Computed properties of Mg4GeSiO8 (I-4)

Mg4GeSiO8 was modelled from Zn4GeSiO8 (I-4; itself made from Zn2SiO4 by substitution) by replacing Zn by Mg.

Structure relaxed by PBE in a DFT program. Also run on that structure: the hybrid HSE06 and r2SCAN. Relaxed separately: the machine-learned potential SevenNet-0.

Computing times, on virtual CPUs of a shared Intel Xeon (Granite Rapids) server
Method | k-points | One run
PBE | 7×7×7 | 96 s on 2 CPUs
r2SCAN | 7×7×7 | 96 s on 1 CPU
HSE06 | 4×4×4 | 3.5 min on 2 CPUs
SevenNet-0 | n/a | under 1 s on 1 CPU
One run is the wall time to compute the 14-atom cell from scratch, at fixed geometry with those k-points, plus any analysis of its bands, orbitals and charges, which differs between methods.

Property | Method and value
Band gap (eV) | PBE gives 3.60, HSE06 gives 5.33, r2SCAN gives 4.23
Formation energy (eV/atom) | PBE gives −2.516, SevenNet-0 gives −2.569
Volume per atom (Å³) | PBE gives 12.10, SevenNet-0 gives 12.12
Bulk modulus (GPa) | SevenNet-0 gives 94
Harmonic-mean electron mass (m_e) | r2SCAN gives 0.393

In PBE the gap is direct; the valence edge is mainly O p; the conduction edge is mainly Mg s and O s.

At 0 K, SevenNet-0 finds no imaginary vibration at the zone centre.

The crystal is tetragonal (I-4). Its primitive cell in extended XYZ format, in Å:
14
Lattice="0 3.3392 -5.0357 0 3.3392 5.0357 5.0357 -3.3392 0" pbc="T T T"
O 3.964 -0.991 -1.01
O 1.01 4.33 -1.072
O 1.577 2.585 -3.533
O 3.533 0.754 -3.458
O 1.502 0.755 -1.577
O 4.025 0.991 1.072
O 1.072 2.348 1.01
O 3.458 2.585 -1.502
Si 2.518 1.67 -2.518
Mg 2.968 2.543 0.448
Mg 2.068 -0.796 -0.448
Mg 0.448 4.135 -2.968
Mg 4.588 0.796 2.968
Ge 0 3.339 0

Mg has 4 O at 1.98 to 2.01 Å; Si has 4 O at 1.66 Å; Ge has 4 O at 1.78 Å.